Relaxed structures: Mg4H2O5

Sheets with different numbers of (0001) layers were taken from layered Mg4H2O5, stacked as in the bulk. Indices refer to the conventional cell of the ordered crystal (P-3m1). Each sheet stands free in vacuum, and its atoms and in-plane lattice relaxed.

Mg4H2O5 (P-3m1), relaxed in PBE+D3(BJ) (VASP):
{"group": "P-3m1", "cell": {"a": 3.021, "c": 11.894}, "sites": [["H", "2d", "1/3", "2/3", 0.4764], ["Mg", "2c", 0, 0, 0.3054], ["Mg", "2d", "1/3", "2/3", 0.1014], ["O", "1a", 0, 0, 0], ["O", "2d", "1/3", "2/3", 0.3948], ["O", "2d", "1/3", "2/3", 0.7969]]}

A sheet of Mg4H2O5 (P-3m1), 1 layer, relaxed in PBE+D3(BJ) (VASP):
11
Lattice="3.0204 0 0 -1.5102 2.6158 0 0 0 24.3318" pbc="T T F"
H 0 1.744 6.501
O 0 1.744 7.465
Mg 0 0 8.525
O 1.51 0.872 9.746
Mg 0 1.744 10.958
O 0 0 12.166
Mg 1.51 0.872 13.374
O 0 1.744 14.586
Mg 0 0 15.807
O 1.51 0.872 16.867
H 1.51 0.872 17.83

A sheet of Mg4H2O5 (P-3m1), 2 layers, relaxed in PBE+D3(BJ) (VASP):
22
Lattice="3.0202 0 0 -1.5101 2.6156 0 0 0 36.2258" pbc="T T F"
H 0 1.744 6.49
O 0 1.744 7.454
Mg 0 0 8.514
O 1.51 0.872 9.735
Mg 0 1.744 10.947
O 0 0 12.155
Mg 1.51 0.872 13.362
O 0 1.744 14.574
Mg 0 0 15.791
O 1.51 0.872 16.856
H 1.51 0.872 17.826
H 0 1.744 18.4
O 0 1.744 19.37
Mg 0 0 20.435
O 1.51 0.872 21.652
Mg 0 1.744 22.863
O 0 0 24.071
Mg 1.51 0.872 25.279
O 0 1.744 26.491
Mg 0 0 27.712
O 1.51 0.872 28.772
H 1.51 0.872 29.736
